Relaxed structures: Sr2CuO3

In Sr2CuO3, one O atom in 15 (next to 1 Cu) was replaced by C or Si. All runs used one cell of 30 atoms, in which the atoms and the lattice relaxed.

Sr2CuO3 (Immm), relaxed in r2SCAN+rVV10 (our DFT code):
{"group": "Immm", "cell": {"a": 3.489, "b": 3.915, "c": 12.556}, "sites": [["Cu", "2a", 0, 0, 0], ["O", "2d", 0, 0.5, 0], ["O", "4i", 0, 0, 0.1543], ["Sr", "4i", 0, 0, 0.3531]]}

Sr2CuO3 (Immm), relaxed in WC (SIESTA):
{"group": "Immm", "cell": {"a": 3.491, "b": 3.921, "c": 12.576}, "sites": [["Cu", "2a", 0, 0, 0], ["O", "2d", 0, 0.5, 0], ["O", "4i", 0, 0, 0.155], ["Sr", "4i", 0, 0, 0.3528]]}

C substituting for O (next to 1 Cu) in Sr2CuO3 (Immm), 1 in 15, relaxed in r2SCAN (our DFT code):
30
Lattice="7.1221 3.9371 0 5.3412 -1.9678 -6.3019 -5.3412 1.9678 -6.3019" pbc="T T T"
O 3.552 1.924 -12.528
Sr 1.708 2.014 -10.747
Sr 5.39 2.028 -10.741
O 7.077 3.939 -10.656
O -1.78 1.968 -8.331
O 8.897 1.936 -8.224
O 1.782 1.98 -8.233
O 5.347 2.002 -8.224
Sr 0.006 0.02 -8.148
Sr 3.561 0 -8.103
Sr 3.57 3.944 -8.144
Cu -1.78 1.968 -6.365
O 1.78 0.024 -6.311
O 5.342 -0.024 -6.311
Cu 1.777 1.974 -6.295
Cu 5.348 1.978 -6.297
Cu 8.896 1.96 -6.297
O 1.781 3.937 -6.299
Cu 1.784 5.899 -6.295
O 5.35 3.982 -6.226
C -1.78 1.968 -4.555
Sr 3.561 0 -4.465
O 1.826 1.967 -4.354
O 5.343 1.966 -4.353
O 8.901 1.971 -4.353
Sr 3.513 3.878 -4.439
Sr 7.194 3.891 -4.445
O 7.121 3.925 -1.931
Sr 1.775 1.948 -1.846
Sr 5.333 1.962 -1.842

C substituting for O (next to 1 Cu) in Sr2CuO3 (Immm), 1 in 15, relaxed in PBEsol (our DFT code):
30
Lattice="7.0546 3.9201 0 5.2914 -1.9608 -6.2494 -5.2914 1.9608 -6.2494" pbc="T T T"
O 3.518 1.932 -12.433
Sr 1.703 2.009 -10.656
Sr 5.332 2.021 -10.651
O 7.02 3.919 -10.563
O -1.764 1.961 -8.261
O 8.813 1.93 -8.163
O 1.762 1.973 -8.169
O 5.297 1.99 -8.163
Sr 0.007 0.021 -8.082
Sr 3.536 3.926 -8.075
Sr 3.527 0 -8.035
O 1.759 0.019 -6.259
O 5.296 -0.02 -6.259
Cu -1.764 1.961 -6.303
Cu 1.753 1.966 -6.242
Cu 5.298 1.967 -6.249
Cu 8.811 1.952 -6.249
O 1.763 3.921 -6.247
O 5.3 3.948 -6.184
Cu 1.773 5.875 -6.242
C -1.764 1.961 -4.489
Sr 3.527 0 -4.429
Sr 3.486 3.859 -4.402
Sr 7.115 3.871 -4.407
O 1.798 1.961 -4.313
O 5.292 1.953 -4.314
O 8.818 1.966 -4.314
O 7.056 3.907 -1.92
Sr 1.757 1.939 -1.832
Sr 5.282 1.954 -1.826

C substituting for O (next to 1 Cu) in Sr2CuO3 (Immm), 1 in 15, relaxed in r2SCAN+rVV10 (our DFT code):
30
Lattice="7.0761 3.923 0 5.3069 -1.9612 -6.2835 -5.3069 1.9612 -6.2835" pbc="T T T"
O 3.529 1.922 -12.5
Sr 1.702 2.009 -10.713
Sr 5.353 2.02 -10.708
O 7.035 3.926 -10.624
O -1.769 1.961 -8.305
O 8.839 1.932 -8.203
O 1.77 1.973 -8.21
O 5.313 1.991 -8.203
Sr 0.006 0.02 -8.126
Sr 3.538 0 -8.082
Sr 3.547 3.929 -8.12
O 1.767 0.022 -6.292
O 5.309 -0.021 -6.292
Cu -1.769 1.961 -6.34
Cu 1.764 1.967 -6.276
Cu 5.314 1.97 -6.281
Cu 8.838 1.953 -6.281
O 1.769 3.923 -6.281
Cu 1.775 5.879 -6.276
O 5.316 3.963 -6.217
Sr 3.538 0 -4.452
C -1.769 1.961 -4.528
Sr 3.492 3.864 -4.425
Sr 7.143 3.875 -4.43
O 1.81 1.958 -4.34
O 5.307 1.96 -4.339
O 8.846 1.963 -4.339
O 7.075 3.911 -1.926
Sr 1.763 1.941 -1.843
Sr 5.298 1.955 -1.837

C substituting for O (next to 1 Cu) in Sr2CuO3 (Immm), 1 in 15, relaxed in WC (SIESTA):
30
Lattice="7.0489 3.937 0 5.2871 -1.9692 -6.3005 -5.2871 1.9692 -6.3005" pbc="T T T"
O 3.516 1.942 -12.537
Sr 1.7 2.026 -10.738
Sr 5.33 2.039 -10.736
O 7.028 3.937 -10.641
O -1.762 1.969 -8.322
Sr 0.01 0.016 -8.152
O 8.807 1.94 -8.242
O 1.76 1.978 -8.246
O 5.291 1.996 -8.242
Sr 3.525 0 -8.099
Sr 3.531 3.938 -8.145
Cu -1.762 1.969 -6.357
O 1.759 0.015 -6.307
O 5.29 -0.016 -6.307
Cu -5.27 1.965 -6.294
Cu 1.745 1.973 -6.294
Cu 5.294 1.975 -6.302
Cu 8.804 1.961 -6.302
O 1.762 3.937 -6.299
O 5.295 3.964 -6.236
Sr 3.525 0 -4.457
C -1.762 1.969 -4.521
Sr 3.481 3.867 -4.435
Sr 7.111 3.88 -4.438
O 1.783 1.968 -4.341
O 5.287 1.963 -4.34
O 8.811 1.973 -4.34
Sr 1.752 1.952 -1.851
O 7.051 3.927 -1.946
Sr 5.28 1.968 -1.845
